Trigonal TaNb2V2N5 from first principles

The starting structure is that of NbN (P-6m2), with 2/5 of the Nb replaced by V and 1/5 of the Nb replaced by Ta in one ordered arrangement.

How was it computed?
VASP relaxed the cell in PBEsol, with PBE PAW potentials (N, V_sv, Nb_sv, Ta_pv), a 520 eV cutoff, Gaussian smearing of 0.1 eV. A copy was also relaxed with the machine-learned potential PET-MAD-S 1.6.

Computing times, on virtual CPUs of a shared server
Method | k-points | One run
PBEsol (VASP) | 14×14×3 | 85 s on 4 CPUs
r2SCAN (VASP) | 14×14×3 | 7.9 min on 2 CPUs
PET-MAD-S 1.6 | n/a | under 1 s on 1 CPU
One run is the wall time to compute the 10-atom cell from scratch, at fixed geometry with those k-points, plus any analysis of its bands, orbitals and charges, which differs between methods.

The density of states is a broadened average over interpolated bands, and can be 20% or more from the value at the Fermi level itself. A review of the runs doubts the density of states, as the average over energy may be far from the value at the Fermi level itself, and can even change the other way.

What does the calculation predict?
Property | PBEsol | PET-MAD-S 1.6
Formation energy (eV/atom) | −1.324 | −1.326
Bulk modulus (GPa) | n/a | 280
Density of states within 0.4 eV of E_F (states/eV per atom) | 0.16 | n/a

What is known of its stability?
At 0 K, PET-MAD-S 1.6 finds no imaginary vibration in a supercell of 40 atoms.

Where are the atoms?
The crystal is trigonal (P3m1). Its primitive cell in JSON:
{"lattice_angstrom": [[2.8595, 0.0, 0.0], [-1.4297, 2.4764, 0.0], [0.0, 0.0, 13.838]], "species": ["N", "N", "N", "N", "N", "V", "V", "Nb", "Nb", "Ta"], "fractional": [[0.6667, 0.3333, 0.0092], [0.6667, 0.3333, 0.1951], [0.6667, 0.3333, 0.4048], [0.6667, 0.3333, 0.5912], [0.6667, 0.3333, 0.7997], [0.0, 0.0, 0.1023], [0.0, 0.0, 0.4975], [0.0, 0.0, 0.2999], [0.0, 0.0, 0.9048], [0.0, 0.0, 0.6955]]}